Relaxed structures: TiCu

In TiCu, every Cu atom was replaced by Al, Co or Ag. Each began in the structure of TiCu, and the atoms and the lattice relaxed within its symmetry.

TiCu (Pm-3m), spin-polarized, unstable to distortion according to a learned potential, relaxed in vdW-DF-cx (VASP):
{"group": "Pm-3m", "cell": {"a": 3.048}, "sites": [["Cu", "1a", 0, 0, 0], ["Ti", "1b", 0.5, 0.5, 0.5]]}

TiCu (Pm-3m), spin-polarized, unstable to distortion according to a learned potential, relaxed in MS2 (VASP):
{"group": "Pm-3m", "cell": {"a": 3.048}, "sites": [["Cu", "1a", 0, 0, 0], ["Ti", "1b", 0.5, 0.5, 0.5]]}

TiAl (P4/mmm), relaxed in vdW-DF-cx (VASP):
{"group": "P4/mmm", "cell": {"a": 2.804, "c": 4.045}, "sites": [["Al", "1a", 0, 0, 0], ["Ti", "1d", 0.5, 0.5, 0.5]]}

TiCo (Pm-3m), spin-polarized, relaxed in vdW-DF-cx (VASP):
{"group": "Pm-3m", "cell": {"a": 2.942}, "sites": [["Co", "1a", 0, 0, 0], ["Ti", "1b", 0.5, 0.5, 0.5]]}

TiAg (Pm-3m), spin-polarized, unstable to distortion according to a learned potential, relaxed in PBE (GPAW):
{"group": "Pm-3m", "cell": {"a": 3.281}, "sites": [["Ag", "1a", 0, 0, 0], ["Ti", "1b", 0.5, 0.5, 0.5]]}

TiAg (Pm-3m), spin-polarized, unstable to distortion according to a learned potential, relaxed in vdW-DF-cx (VASP):
{"group": "Pm-3m", "cell": {"a": 3.236}, "sites": [["Ag", "1a", 0, 0, 0], ["Ti", "1b", 0.5, 0.5, 0.5]]}

TiAg (Pm-3m), spin-polarized, unstable to distortion according to a learned potential, relaxed in MS2 (VASP):
{"group": "Pm-3m", "cell": {"a": 3.256}, "sites": [["Ag", "1a", 0, 0, 0], ["Ti", "1b", 0.5, 0.5, 0.5]]}

TiAl (Pm-3m), held on the lattice of TiCu, relaxed in PBE (GPAW):
{"group": "Pm-3m", "cell": {"a": 3.084}, "sites": [["Al", "1a", 0, 0, 0], ["Ti", "1b", 0.5, 0.5, 0.5]]}

TiAl (Pm-3m), held on the lattice of TiCu, relaxed in vdW-DF-cx (VASP):
{"group": "Pm-3m", "cell": {"a": 3.048}, "sites": [["Al", "1a", 0, 0, 0], ["Ti", "1b", 0.5, 0.5, 0.5]]}

TiAl (Pm-3m), held on the lattice of TiCu, relaxed in LDA (CP2K):
{"group": "Pm-3m", "cell": {"a": 3.008}, "sites": [["Al", "1a", 0, 0, 0], ["Ti", "1b", 0.5, 0.5, 0.5]]}
